Relaxed structures: InGaSe2

The crystal structure of InGaSe2 was changed from I4/mcm to I4cm or P4/ncc. The composition was held, and the atoms and the lattice relaxed within each structure's symmetry.

InGaSe2 (I4/mcm), started as I4/mcm, unstable to distortion according to a learned potential, relaxed in WC (SIESTA):
{"group": "I4/mcm", "cell": {"a": 7.983, "c": 6.345}, "sites": [["Ga", "4b", 0, 0.5, 0.25], ["In", "4a", 0, 0, 0.25], ["Se", "8h", 0.1673, 0.3327, 0.5]]}

InGaSe2 (I4/mcm), started as I4cm, relaxed in r2SCAN (our DFT code):
{"group": "I4/mcm", "cell": {"a": 8.232, "c": 6.091}, "sites": [["Ga", "4b", 0, 0.5, 0.25], ["In", "4c", 0, 0, 0], ["Se", "8h", 0.1609, 0.3391, 0.5]]}

InGaSe2 (I4/mcm), started as I4cm, relaxed in PBEsol (our DFT code):
{"group": "I4/mcm", "cell": {"a": 8.092, "c": 6.062}, "sites": [["Ga", "4b", 0, 0.5, 0.25], ["In", "4c", 0, 0, 0], ["Se", "8h", 0.1649, 0.3351, 0.5]]}

InGaSe2 (I4/mcm), started as I4cm, relaxed in WC (SIESTA):
{"group": "I4/mcm", "cell": {"a": 8.165, "c": 6.11}, "sites": [["Ga", "4b", 0, 0.5, 0.25], ["In", "4c", 0, 0, 0], ["Se", "8h", 0.1657, 0.3343, 0.5]]}
